Relaxed structures: In3GaTe2Se2

In In3GaTe2Se2, one Te atom in 8 (next to 3 Ga) was replaced by As or I. All runs used one cell of 32 atoms, in which the atoms and the lattice relaxed.

In3GaTe2Se2 (P3m1), relaxed in PBE+D3(BJ) (GPAW):
{"group": "P3m1", "cell": {"a": 4.114, "c": 16.659}, "sites": [["Ga", "1a", 0, 0, 0.4284], ["In", "1a", 0, 0, 0.5855], ["In", "1b", "1/3", "2/3", 0.0728], ["In", "1b", "1/3", "2/3", 0.9062], ["Se", "1b", "1/3", "2/3", 0.6593], ["Se", "1c", "2/3", "1/3", 0.8322], ["Te", "1b", "1/3", "2/3", 0.3524], ["Te", "1c", "2/3", "1/3", 0.1632]]}

As substituting for Te (next to 3 Ga) in In3GaTe2Se2 (P3m1), 1 in 8, spin-polarized, relaxed in PBE+D3(BJ) (GPAW):
{"group": "P3m1", "cell": {"a": 8.218, "c": 16.337}, "sites": [["As", "1a", 0, 0, 0.3475], ["Ga", "1b", "1/3", "2/3", 0.4247], ["Ga", "3d", 0.3057, 0.1529, 0.4202], ["In", "1a", 0, 0, 0.0765], ["In", "1a", 0, 0, 0.9066], ["In", "1b", "1/3", "2/3", 0.5848], ["In", "3d", 0.001, 0.5005, 0.9079], ["In", "3d", 0.0029, 0.5015, 0.0779], ["In", "3d", 0.3309, 0.1655, 0.5811], ["Se", "1a", 0, 0, 0.6596], ["Se", "1c", "2/3", "1/3", 0.8334], ["Se", "3d", 0.167, 0.3339, 0.8319], ["Se", "3d", 0.5012, 0.0025, 0.6575], ["Te", "1c", "2/3", "1/3", 0.1678], ["Te", "3d", 0.1654, 0.3309, 0.1703], ["Te", "3d", 0.5012, 0.0024, 0.3528]]}

I substituting for Te (next to 3 Ga) in In3GaTe2Se2 (P3m1), 1 in 8, spin-polarized, relaxed in PBE+D3(BJ) (GPAW):
{"group": "P3m1", "cell": {"a": 8.27, "c": 16.657}, "sites": [["Ga", "1b", "1/3", "2/3", 0.4275], ["Ga", "3d", 0.3699, 0.1849, 0.4316], ["I", "1a", 0, 0, 0.3642], ["In", "1a", 0, 0, 0.0711], ["In", "1a", 0, 0, 0.9041], ["In", "1b", "1/3", "2/3", 0.5855], ["In", "3d", 0.0003, 0.5002, 0.0719], ["In", "3d", 0.0004, 0.5002, 0.9047], ["In", "3d", 0.3395, 0.1697, 0.5889], ["Se", "1a", 0, 0, 0.6558], ["Se", "1c", "2/3", "1/3", 0.8318], ["Se", "3d", 0.0037, 0.5018, 0.6617], ["Se", "3d", 0.1666, 0.3332, 0.8312], ["Te", "1c", "2/3", "1/3", 0.1618], ["Te", "3d", 0.0038, 0.5019, 0.3475], ["Te", "3d", 0.1662, 0.3323, 0.1619]]}
